Relaxed structures: GeSi2O6

Hydrostatic pressure was applied to GeSi2O6. The atoms and the lattice relaxed at each pressure.

GeSi2O6 (C222), at 3 GPa, relaxed in PBEsol:
{"group": "C222", "cell": {"a": 5.102, "b": 8.919, "c": 5.639}, "sites": [["Ge", "2b", 0, 0.5, 0], ["O", "4h", 0, 0.2167, 0.5], ["O", "8l", 0.2129, 0.3973, 0.1735], ["Si", "4k", 0.25, 0.25, 0.3357]]}

GeSi2O6 (C222), at 6 GPa, relaxed in PBEsol:
{"group": "C222", "cell": {"a": 5.067, "b": 8.779, "c": 5.629}, "sites": [["Ge", "2b", 0, 0.5, 0], ["O", "4h", 0, 0.216, 0.5], ["O", "8l", 0.2175, 0.3994, 0.174], ["Si", "4k", 0.25, 0.25, 0.3358]]}

GeSi2O6 (C222), at 9 GPa, relaxed in PBEsol:
{"group": "C222", "cell": {"a": 5.033, "b": 8.602, "c": 5.64}, "sites": [["Ge", "2b", 0, 0.5, 0], ["O", "4h", 0, 0.2152, 0.5], ["O", "8l", 0.2221, 0.4021, 0.1752], ["Si", "4k", 0.25, 0.25, 0.3364]]}

GeSi2O6 (C222), at 12 GPa, relaxed in PBEsol:
{"group": "C222", "cell": {"a": 5.005, "b": 8.342, "c": 5.687}, "sites": [["Ge", "2b", 0, 0.5, 0], ["O", "4h", 0, 0.2145, 0.5], ["O", "8l", 0.2271, 0.4062, 0.1775], ["Si", "4k", 0.25, 0.25, 0.3379]]}
